Relaxed structures: InGaP2

One point defect at a time was put into InGaP2: P vacancy; In vacancy; Ga vacancy. The perfect cell has 32 atoms. Its lattice was held, and the atoms relaxed.

A neutral P vacancy in InGaP2 (P-4m2), 32-atom cell, spin-polarized, relaxed in PBE (Quantum ESPRESSO):
{"group": "Fmm2", "cell": {"a": 16.156, "b": 16.156, "c": 11.517}, "sites": [["Ga", "8c", 0, 0.1241, 0.3747], ["Ga", "8c", 0, 0.1342, 0.8773], ["Ga", "16e", 0.2495, 0.1227, 0.3741], ["In", "8d", 0.097, 0, 0.6379], ["In", "8d", 0.129, 0, 0.126], ["In", "16e", 0.1264, 0.248, 0.6225], ["P", "4a", 0, 0, 0.2579], ["P", "8b", 0.25, 0.25, 0.2617], ["P", "8c", 0, 0.2471, 0.256], ["P", "8d", 0.2392, 0, 0.7553], ["P", "16e", 0.1238, 0.1211, 0.4909], ["P", "16e", 0.1254, 0.1245, 0.9884]]}

A neutral In vacancy in InGaP2 (P-4m2), 32-atom cell, spin-polarized, relaxed in PBE (Quantum ESPRESSO):
{"group": "I-42m", "cell": {"a": 11.424, "c": 11.517}, "sites": [["Ga", "16j", 0.0006, 0.2461, 0.2524], ["In", "2b", 0, 0, 0.5], ["In", "4c", 0, 0.5, 0], ["In", "8i", 0.2363, 0.2363, 0.0012], ["P", "8i", 0.1072, 0.1072, 0.136], ["P", "8i", 0.1308, 0.1308, 0.6292], ["P", "16j", 0.1236, 0.3721, 0.8639]]}

A neutral Ga vacancy in InGaP2 (P-4m2), 32-atom cell, relaxed in PBE (Quantum ESPRESSO):
{"group": "I-42m", "cell": {"a": 11.424, "c": 11.517}, "sites": [["Ga", "2a", 0, 0, 0], ["Ga", "4c", 0, 0.5, 0], ["Ga", "8i", 0.2482, 0.2482, 0.0031], ["In", "16j", 0.0032, 0.2463, 0.7425], ["P", "8i", 0.1226, 0.1226, 0.6009], ["P", "8i", 0.1228, 0.1228, 0.1191], ["P", "16j", 0.1241, 0.3726, 0.8847]]}
